Relaxed structures: HfTi2TaN4

Shear strain was applied to HfTi2TaN4 between [0001] and [1-100]. The strain is the decrease of the right angle between them, in hundredths of a radian. Only the atoms relaxed in the strained cells.

HfTi2TaN4 (P3m1), +1.8% shear strain between [0001] and [1-100], relaxed in PBE (VASP):
{"group": "Cm", "cell": {"a": 5.213, "b": 3.01, "c": 21.293, "beta": 91.03}, "sites": [["Hf", "2a", 0.1641, 0.5, 0.3096], ["Hf", "2a", 0.1665, 0.5, 0.5585], ["N", "2a", 0.0007, 0, 0.8774], ["N", "2a", 0.0008, 0, 0.6267], ["N", "2a", 0.0033, 0, 0.0031], ["N", "2a", 0.0043, 0, 0.7531], ["N", "2a", 0.4961, 0.5, 0.2449], ["N", "2a", 0.4981, 0.5, 0.1248], ["N", "2a", 0.4985, 0.5, 0.4949], ["N", "2a", 0.4989, 0.5, 0.3747], ["Ta", "2a", 0.3356, 0, 0.9405], ["Ta", "2a", 0.336, 0, 0.6902], ["Ti", "2a", 0.1661, 0.5, 0.0667], ["Ti", "2a", 0.169, 0.5, 0.8156], ["Ti", "2a", 0.3297, 0, 0.1848], ["Ti", "2a", 0.3322, 0, 0.4345]]}

HfTi2TaN4 (P3m1), +3.6% shear strain between [0001] and [1-100], relaxed in PBE (VASP):
{"group": "Cm", "cell": {"a": 5.214, "b": 3.01, "c": 21.296, "beta": 92.06}, "sites": [["Hf", "2a", 0.1612, 0.5, 0.3096], ["Hf", "2a", 0.1662, 0.5, 0.5586], ["N", "2a", 0.0018, 0, 0.8774], ["N", "2a", 0.0019, 0, 0.6268], ["N", "2a", 0.0072, 0, 0.003], ["N", "2a", 0.0088, 0, 0.7531], ["N", "2a", 0.4921, 0.5, 0.2449], ["N", "2a", 0.4958, 0.5, 0.1248], ["N", "2a", 0.4969, 0.5, 0.4949], ["N", "2a", 0.4976, 0.5, 0.3748], ["Ta", "2a", 0.3384, 0, 0.9404], ["Ta", "2a", 0.3389, 0, 0.6902], ["Ti", "2a", 0.1647, 0.5, 0.0667], ["Ti", "2a", 0.171, 0.5, 0.8156], ["Ti", "2a", 0.3262, 0, 0.1848], ["Ti", "2a", 0.3312, 0, 0.4345]]}

HfTi2TaN4 (P3m1), +5.4% shear strain between [0001] and [1-100], relaxed in PBE (VASP):
{"group": "Cm", "cell": {"a": 5.215, "b": 3.01, "c": 21.3, "beta": 93.09}, "sites": [["Hf", "2a", 0.158, 0.5, 0.3097], ["Hf", "2a", 0.1661, 0.5, 0.5586], ["N", "2a", 0.0032, 0, 0.6268], ["N", "2a", 0.0035, 0, 0.8773], ["N", "2a", 0.012, 0, 0.0029], ["N", "2a", 0.0139, 0, 0.753], ["N", "2a", 0.4878, 0.5, 0.2449], ["N", "2a", 0.4925, 0.5, 0.1247], ["N", "2a", 0.4954, 0.5, 0.4949], ["N", "2a", 0.4963, 0.5, 0.3748], ["Ta", "2a", 0.3419, 0, 0.9404], ["Ta", "2a", 0.3424, 0, 0.6902], ["Ti", "2a", 0.1618, 0.5, 0.0669], ["Ti", "2a", 0.1729, 0.5, 0.8156], ["Ti", "2a", 0.3222, 0, 0.1848], ["Ti", "2a", 0.3304, 0, 0.4345]]}
